Relaxed structures: HFeSe2

Films of HFeSe2 with (010) faces were cut to different thicknesses. Each has the bulk's composition, and bare surfaces. Indices refer to the conventional cell of the ordered crystal (Pnnm). The in-plane lattice was held at the bulk's, and all atoms relaxed.

HFeSe2 (Pnnm), spin-polarized, relaxed in PBE (GPAW):
{"group": "Pnnm", "cell": {"a": 5.283, "b": 5.913, "c": 3.678}, "sites": [["Fe", "2d", 0, 0.5, 0.5], ["H", "2b", 0, 0, 0.5], ["Se", "4g", 0.2314, 0.6631, 0]]}

The (010) surface of HFeSe2 (Pnnm), 5.9 Å film, spin-polarized, relaxed in PBE (GPAW) (doubtful):
8
Lattice="3.6781 0 0 0 5.2831 0 0 0 17.8873" pbc="T T F"
Se 1.839 0.269 6.136
H 1.839 4.137 6.707
Fe 0 1.075 7.595
Se 1.839 2.444 8.28
Se 0 5.086 9.607
Fe 1.839 3.716 10.292
H 0 1.496 11.18
Se 0 2.91 11.751

The (010) surface of HFeSe2 (Pnnm), 8.9 Å film, spin-polarized, relaxed in PBE (GPAW):
12
Lattice="3.6781 0 0 0 5.2831 0 0 0 20.8447" pbc="T T F"
Se 1.839 0.557 6.122
H 1.839 4.446 6.746
Fe 0 1.377 7.568
Se 1.839 2.739 8.329
Se 0 5.175 9.478
H 0 1.321 10.422
Fe 1.839 3.962 10.422
Se 0 2.75 11.367
Se 1.839 5.185 12.516
Fe 0 1.264 13.276
H 1.839 3.479 14.099
Se 1.839 2.085 14.723
